Monoclinic K6Cd3O from first principles

K6Cd3O was derived from K6Hg3O (C2/m) by replacing Hg by Cd.

Method
The geometry is from PBEsol (our DFT code, 420 eV cutoff) under symmetry constraints. Values from the hybrid HSE06 (our DFT code), the machine-learned potential MACE-MPA-0 and r2SCAN (our DFT code) follow a separate relaxation.

Computing times, on virtual CPUs of a shared AMD EPYC server
Method | k-points | One run
PBEsol (our DFT code) | 5×5×5 | 71 s on 1 CPU
r2SCAN (our DFT code) | 5×5×5 | 70 s on 1 CPU
HSE03 (our DFT code) | 5×5×5 | 62 s on 8 CPUs
HSE06 (our DFT code) | 5×5×5 | 63 s on 8 CPUs
MACE-MPA-0 | n/a | under 1 s on 1 CPU
One run is the wall time to compute the 10-atom cell from scratch, at fixed geometry with those k-points, plus any analysis of its bands, orbitals and charges, which differs between methods.

HSE06 tends to make a metal's bands too wide and its moments too large, so a GGA is often nearer to measurement. The density of states is a broadened average over interpolated bands, and can be 20% or more from the value at the Fermi level itself.

Structure
data_K6Cd3O
_symmetry_space_group_name_H-M 'C2/m'
_symmetry_Int_Tables_number 12
_cell_length_a 13.528
_cell_length_b 7.754
_cell_length_c 7.168
_cell_angle_alpha 90
_cell_angle_beta 93.89
_cell_angle_gamma 90
loop_
_atom_site_label
_atom_site_fract_x
_atom_site_fract_y
_atom_site_fract_z
O1 0 0.5 0.5
K1 0.3772 0 0.1966
K2 0.1056 0.2651 0.3588
Cd1 0 0 0
Cd2 0.1704 0 0.8062

Properties
Method | Formation energy (eV/atom) | Volume per atom (Å³) | Density of states at E_F (states/eV per atom) | Highest phonon at Γ (cm⁻¹)
PBEsol | −0.289 | 37.50 | 0.51 | 271
HSE06 | −0.278 | 40.55 | 0.43 | 267
MACE-MPA-0 | −0.359 | 41.69 | n/a | 240
r2SCAN | −0.349 | 38.69 | 0.52 | 278

It has no band gap in PBEsol. It has none in HSE03 or HSE06 either. Local-orbital LDA in the program CP2K disagrees on the volume per atom, giving 34.42 Å³. OFR2 in the program VASP has no result, as it failed a test of convergence.

Stability
At 0 K, PBEsol finds almost no stiffness against one strain, though local-orbital LDA in the program CP2K finds no imaginary vibration at the zone centre.